Relaxed structures: ScRuGa2

In ScRuGa2, every Ga atom was replaced by Zn, Ge or Cd. Each began in the structure of ScRuGa2, and the atoms and the lattice relaxed within its symmetry.

ScRuGa2 (Fm-3m), unstable to distortion according to a learned potential, relaxed in r2SCAN (our DFT code):
{"group": "Fm-3m", "cell": {"a": 6.252}, "sites": [["Ga", "8c", 0.25, 0.25, 0.25], ["Ru", "4b", 0, 0, 0.5], ["Sc", "4a", 0, 0, 0]]}

ScRuGa2 (Fm-3m), unstable to distortion according to a learned potential, relaxed in PBE (VASP):
{"group": "Fm-3m", "cell": {"a": 6.31}, "sites": [["Ga", "8c", 0.25, 0.25, 0.25], ["Ru", "4b", 0, 0, 0.5], ["Sc", "4a", 0, 0, 0]]}

ScRuGa2 (Fm-3m), unstable to distortion according to a learned potential, relaxed in PBEsol (GPAW):
{"group": "Fm-3m", "cell": {"a": 6.221}, "sites": [["Ga", "8c", 0.25, 0.25, 0.25], ["Ru", "4b", 0, 0, 0.5], ["Sc", "4a", 0, 0, 0]]}

ScRuGa2 (Fm-3m), unstable to distortion according to a learned potential, relaxed in r2SCAN+SOC (our DFT code):
{"group": "Fm-3m", "cell": {"a": 6.252}, "sites": [["Ga", "8c", 0.25, 0.25, 0.25], ["Ru", "4b", 0, 0, 0.5], ["Sc", "4a", 0, 0, 0]]}

ScRuGa2 (Fm-3m), unstable to distortion according to a learned potential, relaxed in revPBE (SIESTA):
{"group": "Fm-3m", "cell": {"a": 6.356}, "sites": [["Ga", "8c", 0.25, 0.25, 0.25], ["Ru", "4b", 0, 0, 0.5], ["Sc", "4a", 0, 0, 0]]}

ScRuZn2 (Fm-3m), unstable to distortion according to a learned potential, relaxed in PBEsol (GPAW):
{"group": "Fm-3m", "cell": {"a": 6.191}, "sites": [["Ru", "4b", 0, 0, 0.5], ["Sc", "4a", 0, 0, 0], ["Zn", "8c", 0.25, 0.25, 0.25]]}

ScRuZn2 (Fm-3m), unstable to distortion according to a learned potential, relaxed in r2SCAN+SOC (our DFT code):
{"group": "Fm-3m", "cell": {"a": 6.23}, "sites": [["Ru", "4b", 0, 0, 0.5], ["Sc", "4a", 0, 0, 0], ["Zn", "8c", 0.25, 0.25, 0.25]]}

ScRuZn2 (Fm-3m), unstable to distortion according to a learned potential, relaxed in revPBE (SIESTA):
{"group": "Fm-3m", "cell": {"a": 6.317}, "sites": [["Ru", "4b", 0, 0, 0.5], ["Sc", "4a", 0, 0, 0], ["Zn", "8c", 0.25, 0.25, 0.25]]}

ScRuGe2 (Fm-3m), unstable to distortion according to a learned potential, relaxed in PBE (VASP):
{"group": "Fm-3m", "cell": {"a": 6.366}, "sites": [["Ge", "8c", 0.25, 0.25, 0.25], ["Ru", "4b", 0, 0, 0.5], ["Sc", "4a", 0, 0, 0]]}

ScRuGe2 (Fm-3m), unstable to distortion according to a learned potential, relaxed in PBEsol (GPAW):
{"group": "Fm-3m", "cell": {"a": 6.278}, "sites": [["Ge", "8c", 0.25, 0.25, 0.25], ["Ru", "4b", 0, 0, 0.5], ["Sc", "4a", 0, 0, 0]]}

ScRuGe2 (Fm-3m), unstable to distortion according to a learned potential, relaxed in r2SCAN+SOC (our DFT code):
{"group": "Fm-3m", "cell": {"a": 6.323}, "sites": [["Ge", "8c", 0.25, 0.25, 0.25], ["Ru", "4b", 0, 0, 0.5], ["Sc", "4a", 0, 0, 0]]}

ScRuGe2 (Fm-3m), unstable to distortion according to a learned potential, relaxed in revPBE (SIESTA):
{"group": "Fm-3m", "cell": {"a": 6.425}, "sites": [["Ge", "8c", 0.25, 0.25, 0.25], ["Ru", "4b", 0, 0, 0.5], ["Sc", "4a", 0, 0, 0]]}

ScRuCd2 (Fm-3m), unstable to distortion according to a learned potential, relaxed in PBE (VASP):
{"group": "Fm-3m", "cell": {"a": 6.695}, "sites": [["Cd", "8c", 0.25, 0.25, 0.25], ["Ru", "4b", 0, 0, 0.5], ["Sc", "4a", 0, 0, 0]]}

ScRuCd2 (Fm-3m), unstable to distortion according to a learned potential, relaxed in PBEsol (GPAW):
{"group": "Fm-3m", "cell": {"a": 6.565}, "sites": [["Cd", "8c", 0.25, 0.25, 0.25], ["Ru", "4b", 0, 0, 0.5], ["Sc", "4a", 0, 0, 0]]}

ScRuCd2 (Fm-3m), unstable to distortion according to a learned potential, relaxed in r2SCAN+SOC (our DFT code):
{"group": "Fm-3m", "cell": {"a": 6.626}, "sites": [["Cd", "8c", 0.25, 0.25, 0.25], ["Ru", "4b", 0, 0, 0.5], ["Sc", "4a", 0, 0, 0]]}

ScRuCd2 (Fm-3m), unstable to distortion according to a learned potential, relaxed in revPBE (SIESTA):
{"group": "Fm-3m", "cell": {"a": 6.74}, "sites": [["Cd", "8c", 0.25, 0.25, 0.25], ["Ru", "4b", 0, 0, 0.5], ["Sc", "4a", 0, 0, 0]]}

ScRuCd2 (Fm-3m), held on the lattice of ScRuGa2, relaxed in r2SCAN (our DFT code):
{"group": "Fm-3m", "cell": {"a": 6.252}, "sites": [["Cd", "8c", 0.25, 0.25, 0.25], ["Ru", "4b", 0, 0, 0.5], ["Sc", "4a", 0, 0, 0]]}

ScRuCd2 (Fm-3m), held on the lattice of ScRuGa2, relaxed in PBE (VASP):
{"group": "Fm-3m", "cell": {"a": 6.31}, "sites": [["Cd", "8c", 0.25, 0.25, 0.25], ["Ru", "4b", 0, 0, 0.5], ["Sc", "4a", 0, 0, 0]]}

ScRuCd2 (Fm-3m), held on the lattice of ScRuGa2, relaxed in PBEsol (GPAW):
{"group": "Fm-3m", "cell": {"a": 6.221}, "sites": [["Cd", "8c", 0.25, 0.25, 0.25], ["Ru", "4b", 0, 0, 0.5], ["Sc", "4a", 0, 0, 0]]}

ScRuCd2 (Fm-3m), held on the lattice of ScRuGa2, relaxed in r2SCAN+SOC (our DFT code):
{"group": "Fm-3m", "cell": {"a": 6.252}, "sites": [["Cd", "8c", 0.25, 0.25, 0.25], ["Ru", "4b", 0, 0, 0.5], ["Sc", "4a", 0, 0, 0]]}

ScRuCd2 (Fm-3m), held on the lattice of ScRuGa2, relaxed in revPBE (SIESTA):
{"group": "Fm-3m", "cell": {"a": 6.357}, "sites": [["Cd", "8c", 0.25, 0.25, 0.25], ["Ru", "4b", 0, 0, 0.5], ["Sc", "4a", 0, 0, 0]]}
